Relaxed structures from a DFT study of Co on C's site in C (Fd-3m)

They can include metastable forms and reference structures, such as a clean host or a free molecule. Learned potentials proposed many of the starting structures, and made any amorphous part.

A periodic cell (C279Co, charge -1, atomic moments summing to 1.6 μB), relaxed in r2SCAN:
280
Lattice="0 -7.1195 10.6792 -7.1195 -10.6792 0 10.6792 0 -7.1195" pbc="T T T"
C 9.33 -1.346 -6.68
Co 4.053 -10.193 -6.63
C 4.887 -7.567 -5.793
C 6.674 -5.784 -5.786
C 8.454 -4.006 -5.783
C 8.447 -0.443 -5.781
C 2.951 -9.234 -5.67
C 2.184 -10.217 -4.862
C 3.981 -8.437 -4.878
C 5.779 -6.678 -4.9
C 7.563 -4.896 -4.895
C 5.783 -3.116 -4.895
C 9.347 -3.116 -4.895
C 7.562 -1.334 -4.895
C 3.114 -11.124 -4.002
C 4.888 -9.35 -4.007
C 1.301 -9.347 -3.973
C 6.669 -7.568 -4.009
C 3.11 -7.545 -3.985
C 4.892 -5.783 -4.005
C 6.674 -4.005 -4.005
C 4.894 -2.226 -4.004
C 8.456 -2.224 -4.006
C 6.671 -0.446 -4.002
C 2.225 -12.013 -3.114
C 0.426 -10.232 -3.097
C 4.001 -10.235 -3.116
C 2.215 -8.45 -3.105
C 5.779 -8.458 -3.118
C 0.444 -6.671 -3.113
C 3.999 -6.664 -3.106
C 7.561 -6.678 -3.118
C 2.224 -4.892 -3.112
C 5.784 -4.895 -3.116
C 4.004 -3.114 -3.113
C 7.566 -3.115 -3.117
C 5.785 -1.337 -3.114
C 3.114 -12.907 -2.223
C -2.221 -11.126 -2.226
C 1.331 -11.125 -2.221
C 4.894 -11.123 -2.226
C -0.455 -9.344 -2.214
C 3.111 -9.343 -2.224
C 1.331 -7.561 -2.218
C 4.89 -7.564 -2.226
C -0.443 -5.782 -2.223
C 3.115 -5.778 -2.218
C 6.673 -5.786 -2.228
C 1.337 -4.004 -2.223
C 4.895 -4.005 -2.225
C 8.454 -4.005 -2.227
C 3.115 -2.224 -2.222
C 6.676 -2.226 -2.226
C 2.224 -13.795 -1.336
C 0.445 -12.015 -1.333
C 4.004 -12.009 -1.339
C -1.339 -10.234 -1.329
C 2.222 -10.233 -1.334
C 5.783 -10.233 -1.336
C 0.441 -8.452 -1.33
C 4.002 -8.454 -1.335
C 7.562 -8.455 -1.338
C -3.105 -8.45 -1.342
C -1.332 -6.671 -1.334
C 2.223 -6.672 -1.331
C 5.781 -6.676 -1.339
C 0.447 -4.893 -1.333
C 4.005 -4.893 -1.331
C 7.565 -4.897 -1.338
C 2.226 -3.114 -1.331
C 5.788 -3.116 -1.335
C 4.007 -1.335 -1.332
C 4.894 -12.894 -0.455
C 6.669 -7.564 -0.451
C 3.115 -14.682 -0.449
C 1.334 -12.906 -0.445
C -4 -11.125 -0.444
C -0.445 -11.125 -0.443
C 3.112 -11.123 -0.446
C -2.225 -9.344 -0.443
C 1.333 -9.343 -0.443
C 4.892 -9.343 -0.446
C -0.445 -7.562 -0.442
C 3.113 -7.564 -0.444
C -3.984 -7.542 -0.448
C -2.218 -5.776 -0.444
C 1.336 -5.784 -0.442
C 4.895 -5.786 -0.445
C 8.454 -5.785 -0.45
C -0.442 -4.002 -0.443
C 3.119 -4.007 -0.441
C 6.677 -4.007 -0.446
C 1.34 -2.227 -0.438
C 4.9 -2.229 -0.445
C 0.447 -13.797 0.446
C 4.007 -13.777 0.426
C -1.332 -12.016 0.446
C 2.223 -12.013 0.444
C 5.785 -12.009 0.441
C -3.115 -10.236 0.445
C 0.444 -10.233 0.446
C 4.003 -10.234 0.443
C -1.335 -8.454 0.446
C 2.224 -8.454 0.446
C 5.782 -8.455 0.443
C -4.874 -8.436 0.42
C -3.104 -6.663 0.441
C 0.445 -6.673 0.447
C 4.005 -6.676 0.445
C 7.557 -6.678 0.435
C -1.331 -4.891 0.446
C 2.227 -4.896 0.448
C 5.79 -4.902 0.444
C 9.346 -4.896 0.442
C 0.448 -3.114 0.448
C 4.024 -3.133 0.449
C 2.26 -1.37 0.467
C 1.337 -14.686 1.335
C -3.972 -12.937 1.334
C -0.443 -12.906 1.335
C 3.114 -12.9 1.33
C -2.222 -11.126 1.336
C 1.333 -11.123 1.334
C 4.893 -11.123 1.333
C -4.005 -9.35 1.331
C -0.445 -9.343 1.336
C 3.114 -9.344 1.334
C 6.671 -9.345 1.334
C -2.224 -7.563 1.335
C 1.335 -7.564 1.335
C 4.894 -7.566 1.334
C 8.439 -7.562 1.318
C -0.445 -5.784 1.337
C 3.116 -5.787 1.336
C 6.675 -5.788 1.332
C 10.238 -5.782 1.328
C 1.338 -4.008 1.339
C 4.905 -4.016 1.334
C -0.44 -2.228 1.339
C -5.656 -11.281 1.464
C 4.024 -15.544 2.186
C -1.331 -13.798 2.225
C 2.226 -13.794 2.225
C -3.103 -12.022 2.23
C 0.445 -12.013 2.224
C 4.003 -12.013 2.222
C -4.871 -10.259 2.248
C -1.334 -10.234 2.225
C 2.224 -10.234 2.224
C 5.782 -10.236 2.223
C -3.117 -8.458 2.221
C 0.445 -8.454 2.225
C 4.004 -8.456 2.224
C 7.56 -8.457 2.222
C -1.335 -6.676 2.225
C 2.225 -6.677 2.225
C 5.785 -6.678 2.224
C 9.328 -6.68 2.209
C 0.446 -4.898 2.227
C 4.009 -4.901 2.226
C 7.563 -4.897 2.225
C 2.233 -3.129 2.233
C -6.654 -12.05 2.259
C 1.328 -16.461 3.115
C -0.447 -14.682 3.114
C 3.114 -14.683 3.113
C -5.786 -12.937 3.147
C -2.219 -12.906 3.117
C 1.332 -12.9 3.113
C 4.893 -12.904 3.111
C -3.981 -11.126 3.139
C -0.445 -11.123 3.114
C 3.113 -11.124 3.113
C 6.669 -11.128 3.115
C 8.44 -9.358 3.118
C -2.223 -9.344 3.116
C 1.335 -9.344 3.115
C 4.894 -9.346 3.114
C -0.444 -7.564 3.115
C 3.115 -7.566 3.115
C 6.673 -7.567 3.114
C -2.227 -5.787 3.114
C 1.336 -5.787 3.116
C 4.896 -5.788 3.114
C -0.444 -4.01 3.118
C 3.119 -4.013 3.118
C -1.335 -15.575 4.003
C 2.185 -15.544 4.021
C -3.112 -13.796 4.006
C 0.428 -13.778 4.006
C 4 -13.795 4.001
C -4.89 -12.021 4.015
C -1.336 -12.01 4.007
C 2.223 -12.013 4.003
C 5.781 -12.016 4.003
C -3.103 -10.236 4.017
C 0.445 -10.234 4.005
C 4.004 -10.236 4.003
C 7.556 -10.243 4.004
C -1.335 -8.455 4.004
C 2.226 -8.456 4.004
C 5.784 -8.457 4.003
C 0.446 -6.677 4.005
C 4.007 -6.678 4.004
C 7.562 -6.674 4.004
C -1.336 -4.898 4.004
C 2.228 -4.901 4.008
C 0.448 -3.134 4.022
C -0.446 -16.463 4.893
C -2.223 -14.684 4.893
C 1.303 -14.654 4.892
C -4.002 -12.905 4.898
C -0.453 -12.895 4.894
C 3.112 -12.902 4.894
C -2.22 -11.12 4.902
C 1.335 -11.123 4.894
C 4.893 -11.125 4.894
C -4.006 -9.344 4.895
C -0.444 -9.343 4.894
C 3.116 -9.346 4.893
C 6.671 -9.347 4.895
C -2.227 -7.565 4.892
C 1.337 -7.566 4.894
C 4.896 -7.567 4.893
C -0.445 -5.787 4.894
C 3.118 -5.788 4.894
C 1.336 -4.016 4.904
C -3.11 -15.574 5.78
C 0.432 -15.567 5.79
C -4.892 -13.794 5.784
C -1.338 -13.79 5.786
C 2.216 -13.784 5.787
C -3.113 -12.013 5.788
C 0.443 -12.012 5.784
C 4.003 -12.014 5.784
C -1.331 -10.234 5.787
C 2.226 -10.235 5.784
C 0.447 -8.455 5.784
C 4.005 -8.457 5.783
C -1.335 -6.677 5.782
C 2.228 -6.677 5.783
C 5.788 -6.675 5.78
C 0.446 -4.901 5.787
C -2.215 -16.465 6.665
C -4.001 -14.683 6.669
C -0.45 -14.68 6.677
C -2.225 -12.902 6.676
C 1.333 -12.898 6.677
C -4.005 -11.121 6.673
C -0.442 -11.125 6.674
C 3.115 -11.123 6.675
C -2.225 -9.343 6.672
C 1.337 -9.345 6.673
C -0.444 -7.565 6.672
C 3.12 -7.566 6.67
C 1.338 -5.787 6.673
C -3.096 -17.352 7.547
C -4.887 -15.569 7.551
C -1.335 -15.571 7.565
C -3.114 -13.792 7.564
C -1.334 -12.014 7.565
C -3.114 -10.233 7.564
C 0.447 -10.24 7.559
C -1.336 -8.456 7.56
C 2.226 -8.454 7.563
C 0.447 -6.676 7.563
C -3.972 -16.467 8.422
C -5.787 -14.654 8.421
C -0.441 -9.356 8.442
C 1.34 -7.561 8.449
C -2.221 -14.68 8.454
C -4.004 -12.898 8.451
C -2.224 -11.123 8.454
C -4.86 -17.335 9.306
C -4.892 -13.784 9.335
C -3.114 -12.012 9.342
C -1.335 -10.237 9.343
C 0.441 -8.464 9.333
C -5.662 -16.346 10.073
C -0.53 -7.633 10.157

A periodic cell (C279Co, charge +1), relaxed in r2SCAN:
280
Lattice="0 -7.1195 10.6792 -7.1195 -10.6792 0 10.6792 0 -7.1195" pbc="T T T"
Co 4.003 -10.235 -6.675
C 9.32 -1.358 -6.677
C 4.893 -7.554 -5.785
C 6.675 -5.781 -5.784
C 8.452 -4.007 -5.784
C 8.444 -0.444 -5.785
C 3 -9.23 -5.671
C 2.201 -10.231 -4.871
C 4.001 -8.43 -4.871
C 5.784 -6.67 -4.894
C 7.564 -4.894 -4.894
C 5.782 -3.115 -4.894
C 9.343 -3.117 -4.893
C 7.561 -1.336 -4.894
C 3.115 -11.123 -3.995
C 1.313 -9.338 -3.983
C 4.893 -9.345 -3.995
C 6.673 -7.564 -4.006
C 3.108 -7.542 -3.983
C 4.894 -5.78 -4.003
C 6.673 -4.003 -4.004
C 4.893 -2.225 -4.005
C 8.454 -2.224 -4.005
C 6.671 -0.445 -4.003
C 2.223 -12.015 -3.112
C 0.435 -10.235 -3.105
C 4.004 -10.234 -3.111
C 5.784 -8.453 -3.113
C 2.22 -8.45 -3.105
C 0.443 -6.672 -3.113
C 4.004 -6.664 -3.105
C 7.563 -6.675 -3.116
C 2.224 -4.892 -3.114
C 5.784 -4.893 -3.114
C 4.003 -3.113 -3.114
C 7.564 -3.114 -3.115
C 5.784 -1.336 -3.114
C 3.113 -12.905 -2.222
C -2.223 -11.124 -2.226
C 1.332 -11.125 -2.221
C 4.894 -11.124 -2.222
C -0.449 -9.343 -2.22
C 3.113 -9.343 -2.22
C 1.332 -7.561 -2.219
C 4.893 -7.562 -2.222
C -0.445 -5.783 -2.224
C 3.113 -5.779 -2.22
C 6.673 -5.784 -2.227
C 1.335 -4.006 -2.225
C 4.894 -4.002 -2.224
C 8.453 -4.004 -2.226
C 3.114 -2.224 -2.224
C 6.674 -2.225 -2.225
C 2.223 -13.794 -1.335
C 0.444 -12.015 -1.333
C 4.003 -12.013 -1.335
C -1.335 -10.234 -1.333
C 2.223 -10.234 -1.333
C 5.784 -10.233 -1.334
C -3.106 -8.45 -1.338
C 0.443 -8.453 -1.331
C 4.002 -8.453 -1.333
C 7.563 -8.454 -1.337
C -1.333 -6.673 -1.335
C 2.223 -6.672 -1.331
C 5.782 -6.673 -1.336
C 0.445 -4.895 -1.335
C 4.005 -4.894 -1.333
C 7.563 -4.894 -1.337
C 2.226 -3.117 -1.335
C 5.786 -3.115 -1.335
C 4.007 -1.335 -1.335
C 6.668 -7.565 -0.45
C -3.984 -7.543 -0.451
C 3.113 -14.683 -0.448
C 1.334 -12.904 -0.444
C 4.894 -12.9 -0.449
C -3.996 -11.123 -0.444
C -0.445 -11.124 -0.443
C 3.113 -11.123 -0.445
C -2.222 -9.343 -0.444
C 1.334 -9.343 -0.443
C 4.892 -9.344 -0.446
C -0.445 -7.563 -0.443
C 3.113 -7.564 -0.443
C -2.222 -5.78 -0.446
C 1.334 -5.784 -0.443
C 4.893 -5.785 -0.444
C 8.452 -5.784 -0.449
C -0.446 -4.008 -0.445
C 3.116 -4.008 -0.444
C 6.675 -4.005 -0.445
C 1.334 -2.234 -0.443
C 4.898 -2.226 -0.445
C 0.445 -13.795 0.445
C 4.002 -13.785 0.435
C -1.333 -12.015 0.446
C 2.223 -12.012 0.444
C 5.784 -12.012 0.443
C -3.111 -10.234 0.445
C 0.445 -10.234 0.446
C 4.003 -10.233 0.445
C -1.334 -8.453 0.446
C 2.223 -8.454 0.446
C 5.78 -8.455 0.443
C -4.873 -8.431 0.442
C -3.107 -6.665 0.446
C 0.445 -6.674 0.446
C 4.003 -6.675 0.445
C 7.554 -6.674 0.435
C -1.335 -4.895 0.445
C 2.225 -4.896 0.447
C 5.785 -4.896 0.444
C 9.342 -4.894 0.442
C 0.445 -3.119 0.445
C 4.014 -3.124 0.445
C 2.247 -1.357 0.449
C 1.335 -14.685 1.335
C -3.983 -12.926 1.342
C -0.444 -12.904 1.335
C 3.113 -12.9 1.333
C -2.221 -11.124 1.336
C 1.334 -11.123 1.335
C 4.892 -11.123 1.334
C -3.996 -9.345 1.334
C -0.445 -9.344 1.335
C 3.113 -9.344 1.335
C 6.668 -9.347 1.332
C -2.222 -7.562 1.336
C 1.334 -7.564 1.336
C 4.892 -7.565 1.334
C 8.431 -7.57 1.313
C -0.444 -5.785 1.335
C 3.115 -5.786 1.336
C 6.671 -5.785 1.333
C 10.234 -5.785 1.325
C 1.335 -4.009 1.336
C 4.899 -4.01 1.336
C -0.445 -2.234 1.334
C -5.671 -11.239 1.449
C 4.007 -15.55 2.201
C -1.333 -13.795 2.225
C 2.223 -13.791 2.223
C -6.671 -12.037 2.248
C -3.106 -12.018 2.229
C 0.444 -12.013 2.224
C 4.003 -12.012 2.224
C -4.872 -10.237 2.248
C -1.334 -10.234 2.226
C 2.224 -10.234 2.225
C 5.78 -10.235 2.224
C -3.113 -8.453 2.226
C 0.445 -8.454 2.225
C 4.003 -8.455 2.224
C 7.554 -8.459 2.22
C -1.334 -6.674 2.225
C 2.224 -6.675 2.226
C 5.782 -6.676 2.223
C 9.32 -6.677 2.201
C 0.445 -4.897 2.226
C 4.006 -4.898 2.226
C 7.562 -4.895 2.224
C 2.228 -3.125 2.229
C 1.325 -16.465 3.115
C -0.447 -14.683 3.114
C 3.115 -14.674 3.115
C -5.779 -12.926 3.137
C -2.221 -12.907 3.117
C 1.333 -12.9 3.114
C 4.893 -12.9 3.114
C -3.984 -11.13 3.136
C -0.444 -11.123 3.115
C 3.113 -11.123 3.115
C 6.669 -11.127 3.113
C 8.432 -9.366 3.108
C -2.222 -9.344 3.116
C 1.335 -9.343 3.114
C 4.892 -9.345 3.114
C -0.445 -7.564 3.115
C 3.114 -7.565 3.115
C 6.67 -7.566 3.113
C -2.226 -5.785 3.115
C 1.335 -5.786 3.116
C 4.894 -5.787 3.115
C -0.446 -4.008 3.117
C 3.117 -4.01 3.118
C -1.336 -15.574 4.004
C 2.201 -15.55 4.006
C -3.113 -13.796 4.006
C 0.435 -13.784 4.003
C 4.003 -13.789 4.004
C -4.891 -12.018 4.014
C -1.334 -12.013 4.005
C 2.223 -12.012 4.004
C 5.782 -12.014 4.005
C -3.107 -10.234 4.013
C 0.445 -10.233 4.004
C 4.003 -10.233 4.005
C 7.554 -10.243 4.006
C -1.335 -8.454 4.005
C 2.224 -8.454 4.004
C 5.782 -8.456 4.004
C 0.444 -6.676 4.004
C 4.004 -6.676 4.004
C 7.559 -6.675 4.004
C -1.336 -4.896 4.005
C 2.225 -4.898 4.006
C 0.443 -3.125 4.014
C -0.449 -16.463 4.895
C -2.224 -14.685 4.894
C 1.313 -14.663 4.9
C -4.002 -12.907 4.898
C -0.449 -12.9 4.895
C 3.113 -12.899 4.895
C -2.221 -11.125 4.898
C 1.334 -11.123 4.893
C 4.892 -11.123 4.895
C -4.005 -9.344 4.896
C -0.445 -9.344 4.893
C 3.114 -9.344 4.894
C 6.67 -9.346 4.895
C -2.227 -7.564 4.892
C 1.334 -7.565 4.894
C 4.894 -7.565 4.893
C -0.446 -5.786 4.894
C 3.115 -5.786 4.894
C 1.335 -4.009 4.898
C -3.114 -15.574 5.782
C 0.435 -15.57 5.788
C -4.894 -13.794 5.784
C -1.337 -13.793 5.785
C 2.22 -13.784 5.788
C -3.115 -12.014 5.786
C 0.444 -12.012 5.784
C 4.003 -12.012 5.786
C -1.335 -10.235 5.783
C 2.224 -10.234 5.783
C 0.445 -8.455 5.783
C 4.005 -8.455 5.783
C -1.337 -6.675 5.782
C 2.225 -6.676 5.783
C 5.784 -6.675 5.783
C 0.444 -4.896 5.784
C -2.222 -16.463 6.67
C -4.002 -14.682 6.671
C -0.449 -14.681 6.677
C -2.225 -12.903 6.673
C 1.332 -12.9 6.677
C -4.007 -11.124 6.674
C -0.447 -11.128 6.67
C 3.114 -11.122 6.675
C -2.228 -9.347 6.67
C 1.335 -9.345 6.671
C -0.446 -7.565 6.67
C 3.116 -7.565 6.671
C 1.335 -5.785 6.671
C -3.106 -17.354 7.555
C -4.891 -15.57 7.555
C -1.335 -15.572 7.565
C -3.114 -13.792 7.563
C -1.336 -12.016 7.564
C -3.118 -10.235 7.562
C 0.445 -10.243 7.555
C -1.34 -8.458 7.555
C 2.225 -8.455 7.561
C 0.444 -6.675 7.56
C -3.984 -16.458 8.433
C -5.78 -14.662 8.432
C -0.452 -9.366 8.432
C 1.334 -7.563 8.444
C -2.222 -14.68 8.453
C -4.004 -12.9 8.451
C -2.228 -11.127 8.451
C -4.872 -17.35 9.321
C -4.892 -13.785 9.34
C -3.116 -12.014 9.343
C -1.339 -10.243 9.34
C 0.442 -8.478 9.321
C -5.672 -16.349 10.121
C -0.561 -7.679 10.119

A periodic cell (C279Co, charge -2, atomic moments summing to 2.4 μB), relaxed in r2SCAN:
280
Lattice="0 -7.1195 10.6792 -7.1195 -10.6792 0 10.6792 0 -7.1195" pbc="T T T"
Co 4.004 -10.235 -6.675
C 9.319 -1.361 -6.699
C 4.891 -7.563 -5.787
C 6.675 -5.782 -5.785
C 8.453 -4.006 -5.784
C 8.454 -0.443 -5.788
C 2.984 -9.214 -5.655
C 2.199 -10.211 -4.87
C 3.98 -8.428 -4.871
C 5.78 -6.674 -4.898
C 7.564 -4.894 -4.895
C 5.783 -3.115 -4.895
C 9.348 -3.113 -4.897
C 7.566 -1.332 -4.898
C 3.116 -11.121 -4.005
C 1.307 -9.347 -3.977
C 4.89 -9.345 -4.006
C 6.67 -7.566 -4.008
C 3.117 -7.535 -3.978
C 4.893 -5.78 -4.003
C 6.675 -4.003 -4.005
C 4.894 -2.225 -4.003
C 8.457 -2.222 -4.007
C 6.673 -0.445 -4.003
C 2.227 -12.011 -3.116
C 0.428 -10.23 -3.098
C 4.003 -10.232 -3.118
C 5.779 -8.456 -3.118
C 2.218 -8.448 -3.105
C 0.445 -6.672 -3.114
C 3.998 -6.656 -3.1
C 7.561 -6.676 -3.118
C 2.224 -4.891 -3.111
C 5.784 -4.892 -3.115
C 4.003 -3.112 -3.112
C 7.567 -3.113 -3.117
C 5.785 -1.335 -3.114
C 3.114 -12.906 -2.224
C -2.223 -11.124 -2.225
C 1.332 -11.123 -2.222
C 4.894 -11.121 -2.227
C -0.454 -9.344 -2.214
C 3.111 -9.342 -2.224
C 1.332 -7.561 -2.219
C 4.889 -7.56 -2.226
C -0.443 -5.783 -2.224
C 3.116 -5.773 -2.215
C 6.673 -5.784 -2.227
C 1.336 -4.004 -2.224
C 4.895 -4.002 -2.223
C 8.454 -4.004 -2.227
C 3.113 -2.222 -2.22
C 6.676 -2.225 -2.225
C 2.225 -13.795 -1.335
C 0.445 -12.014 -1.333
C 4.005 -12.009 -1.34
C -1.339 -10.233 -1.328
C 2.223 -10.232 -1.334
C 5.783 -10.233 -1.337
C 0.441 -8.451 -1.33
C 4.001 -8.453 -1.336
C 7.561 -8.456 -1.339
C -3.106 -8.448 -1.338
C -1.331 -6.67 -1.335
C 2.223 -6.67 -1.33
C 5.778 -6.675 -1.341
C 0.446 -4.893 -1.333
C 4.004 -4.888 -1.328
C 7.565 -4.895 -1.338
C 2.223 -3.112 -1.329
C 5.787 -3.114 -1.334
C 4.005 -1.331 -1.33
C 4.893 -12.895 -0.456
C 6.664 -7.563 -0.456
C 3.115 -14.683 -0.447
C 1.334 -12.905 -0.445
C -4.004 -11.121 -0.441
C -0.445 -11.124 -0.443
C 3.112 -11.123 -0.447
C -2.226 -9.343 -0.441
C 1.333 -9.343 -0.443
C 4.891 -9.343 -0.447
C -0.445 -7.561 -0.441
C 3.113 -7.563 -0.444
C -3.978 -7.536 -0.441
C -2.216 -5.774 -0.444
C 1.336 -5.782 -0.442
C 4.894 -5.784 -0.445
C 8.452 -5.786 -0.449
C -0.442 -4.002 -0.444
C 3.119 -4.003 -0.44
C 6.677 -4.006 -0.445
C 1.334 -2.223 -0.44
C 4.899 -2.227 -0.443
C 0.448 -13.797 0.447
C 4.008 -13.778 0.428
C -1.333 -12.014 0.447
C 2.224 -12.013 0.444
C 5.784 -12.011 0.441
C -3.117 -10.233 0.448
C 0.444 -10.233 0.446
C 4.002 -10.234 0.442
C -1.335 -8.452 0.447
C 2.224 -8.454 0.446
C 5.78 -8.456 0.441
C -4.87 -8.428 0.421
C -3.099 -6.657 0.441
C 0.445 -6.672 0.448
C 4.004 -6.675 0.446
C 7.55 -6.681 0.427
C -1.329 -4.889 0.445
C 2.226 -4.894 0.449
C 5.79 -4.901 0.446
C 9.348 -4.899 0.445
C 0.448 -3.112 0.447
C 4.023 -3.13 0.452
C 2.251 -1.358 0.471
C 1.338 -14.688 1.336
C -3.976 -12.93 1.334
C -0.443 -12.906 1.335
C 3.114 -12.902 1.331
C -2.223 -11.124 1.337
C 1.333 -11.123 1.334
C 4.891 -11.124 1.332
C -4.006 -9.345 1.334
C -0.445 -9.342 1.337
C 3.114 -9.344 1.334
C 6.668 -9.347 1.331
C -2.223 -7.56 1.336
C 1.335 -7.563 1.336
C 4.894 -7.566 1.334
C 8.427 -7.563 1.306
C -0.444 -5.782 1.338
C 3.116 -5.785 1.337
C 6.676 -5.79 1.331
C 10.237 -5.788 1.334
C 1.337 -4.005 1.339
C 4.906 -4.015 1.334
C -0.442 -2.225 1.333
C -5.655 -11.253 1.466
C 4.029 -15.549 2.198
C -1.331 -13.798 2.226
C 2.227 -13.796 2.226
C -3.104 -12.018 2.231
C 0.445 -12.013 2.224
C 4.003 -12.015 2.222
C -1.334 -10.233 2.226
C 2.224 -10.234 2.224
C 5.78 -10.238 2.222
C -3.116 -8.456 2.223
C 0.446 -8.453 2.226
C 4.004 -8.456 2.224
C 7.555 -8.462 2.218
C -1.334 -6.674 2.226
C 2.226 -6.675 2.226
C 5.786 -6.678 2.224
C 9.32 -6.7 2.198
C 0.447 -4.895 2.227
C 4.009 -4.899 2.227
C 7.567 -4.901 2.226
C 2.232 -3.125 2.232
C -6.651 -12.04 2.251
C -4.87 -10.257 2.25
C 1.336 -16.469 3.115
C -0.445 -14.684 3.113
C 3.116 -14.685 3.116
C -5.787 -12.932 3.143
C -2.22 -12.905 3.116
C 1.332 -12.902 3.113
C 4.891 -12.905 3.113
C -3.977 -11.12 3.142
C -0.445 -11.123 3.114
C 3.113 -11.124 3.113
C 6.664 -11.134 3.115
C 8.426 -9.373 3.118
C -2.222 -9.343 3.117
C 1.335 -9.344 3.115
C 4.893 -9.346 3.113
C -0.444 -7.563 3.116
C 3.116 -7.565 3.115
C 6.674 -7.568 3.112
C -2.226 -5.785 3.115
C 1.337 -5.786 3.117
C 4.897 -5.788 3.114
C -0.444 -4.007 3.118
C 3.118 -4.011 3.118
C -1.333 -15.576 4.003
C 2.2 -15.55 4.027
C -3.112 -13.795 4.005
C 0.43 -13.78 4.006
C 4.002 -13.796 4.004
C -4.889 -12.018 4.014
C -1.336 -12.011 4.007
C 2.224 -12.014 4.003
C 5.778 -12.019 4.003
C 7.548 -10.251 4.001
C -3.101 -10.236 4.02
C 0.445 -10.234 4.004
C 4.004 -10.236 4.003
C -1.334 -8.454 4.005
C 2.226 -8.455 4.004
C 5.784 -8.457 4.003
C 0.447 -6.676 4.006
C 4.008 -6.677 4.005
C 7.568 -6.676 4.002
C -1.335 -4.896 4.005
C 2.228 -4.9 4.008
C 0.449 -3.132 4.021
C -0.442 -16.465 4.892
C -2.223 -14.685 4.893
C 1.308 -14.657 4.89
C -4.002 -12.905 4.898
C -0.452 -12.897 4.891
C 3.113 -12.902 4.895
C -2.218 -11.121 4.902
C 1.335 -11.124 4.893
C 4.893 -11.125 4.895
C -4.005 -9.343 4.894
C -0.443 -9.344 4.895
C 3.116 -9.346 4.894
C 6.672 -9.348 4.894
C -2.227 -7.564 4.893
C 1.337 -7.566 4.895
C 4.897 -7.567 4.894
C -0.445 -5.786 4.895
C 3.118 -5.788 4.895
C 1.335 -4.015 4.904
C -3.11 -15.574 5.781
C 0.436 -15.569 5.788
C -4.891 -13.795 5.784
C -1.337 -13.792 5.784
C 2.219 -13.784 5.789
C -3.112 -12.014 5.787
C 0.443 -12.016 5.781
C 4.003 -12.012 5.785
C -1.331 -10.237 5.786
C 2.225 -10.234 5.784
C 0.446 -8.455 5.784
C 4.005 -8.456 5.784
C -1.335 -6.677 5.783
C 2.227 -6.677 5.785
C 5.79 -6.674 5.779
C 0.447 -4.901 5.789
C -2.214 -16.465 6.665
C -4.002 -14.684 6.671
C -0.448 -14.682 6.675
C -2.225 -12.905 6.675
C 1.334 -12.899 6.676
C -4.006 -11.122 6.673
C -0.442 -11.131 6.668
C 3.115 -11.122 6.676
C -2.226 -9.345 6.669
C 1.336 -9.347 6.672
C -0.445 -7.566 6.672
C 3.119 -7.565 6.673
C 1.336 -5.788 6.676
C -3.097 -17.35 7.549
C -4.888 -15.571 7.555
C -1.334 -15.571 7.565
C -3.114 -13.794 7.564
C -1.335 -12.017 7.562
C -3.116 -10.235 7.562
C 0.443 -10.25 7.55
C -1.339 -8.461 7.554
C 2.224 -8.452 7.566
C 0.446 -6.678 7.567
C -3.976 -16.467 8.428
C -5.788 -14.657 8.425
C -0.441 -9.372 8.427
C -2.221 -14.681 8.455
C -4.005 -12.9 8.451
C -2.226 -11.127 8.452
C 1.334 -7.563 8.455
C -4.869 -17.33 9.32
C -4.891 -13.785 9.338
C -3.115 -12.014 9.341
C -1.339 -10.243 9.339
C 0.423 -8.48 9.32
C -5.654 -16.334 10.104
C -0.575 -7.695 10.104
